Crystal record: LaAuGe2 (R-3m)

This crystal was derived from LaNiGe2 (R-3m) by replacing Ni by Au.

How was it computed?
The geometry is from r2SCAN (500 eV cutoff) under symmetry constraints. Values from the hybrid HSE06 follow a separate relaxation.

Computing times, on virtual CPUs of a shared AMD EPYC server
Method | k-points | One run
r2SCAN | 11×11×11 | 43 s on 1 CPU
r2SCAN+rVV10 | 11×11×11 | 28 s on 1 CPU
HSE12s | 9×9×9 | 36 s on 6 CPUs
HSE06 | 9×9×9 | 29 s on 6 CPUs
One run is the wall time to compute the 4-atom cell from scratch, at fixed geometry with those k-points, plus any analysis of its bands, orbitals and charges, which differs between methods.

The plasma energy is the unscreened one, from the bands' slopes on the Fermi surface, which was sampled on a fine grid of its own, and not on the k-mesh. It is not the plasmon's energy, which is shifted by transitions between bands. Among metals that have been measured, Drude fits to optical data mostly come within 10% of such values for simple and noble metals. They are up to about 40% lower for transition metals and their compounds, and lower still for strongly correlated ones. The mean over directions is a root mean square. Spin-orbit coupling can matter with Au: in tests on metals with 5d elements, it lowered the plasma energy by 5% typically and 17% at most. The resistivity is only the part that phonons cause in a perfect, ordered crystal, by the Boltzmann equation with harmonic phonons and no thermal expansion. In tests, half of 74 compounds measured 1.1 to 2 times r2SCAN's value, or 1.2 to 2.1 times PBEsol's, in part from their defects. A quarter measured more, carbides often several times as much, and a few about a third less than was computed. Spin-orbit coupling is left out, and can matter with Au: in tests with Ta, W, Re, Ir and Pt, leaving it out put the resistivity 4 to 36% low. The mean over directions is the inverse of the mean conductivity, and is near a polycrystal's value. HSE06 tends to make a metal's bands too wide and its moments too large, so a GGA is often nearer to measurement.

Where are the atoms?
The crystal is trigonal, R-3m (No. 166, hexagonal axes), with a = 4.286 Å, c = 16.583 Å. Its sites are Au 3b (0, 0, 1/2); Ge 6c (0, 0, 0.2258); La 3a (0, 0, 0).

What does the calculation predict?
Formation energy (eV/atom): r2SCAN gives −0.594, HSE06 gives −0.596
Volume per atom (Å³): r2SCAN gives 21.98, HSE06 gives 21.83
Resistivity from phonons at 300 K (mean over directions), in μΩ cm: r2SCAN gives 28.7
Drude plasma energy (mean over directions), in eV: r2SCAN gives 3.13

It has no band gap in r2SCAN. It has none in HSE12s or HSE06 either. With a finer grid through the Fermi surface, r2SCAN gives a Drude plasma energy (mean over directions) of 3.04 eV.

What is known of its stability?
At 0 K, r2SCAN finds no imaginary vibration in a supercell of 256 atoms.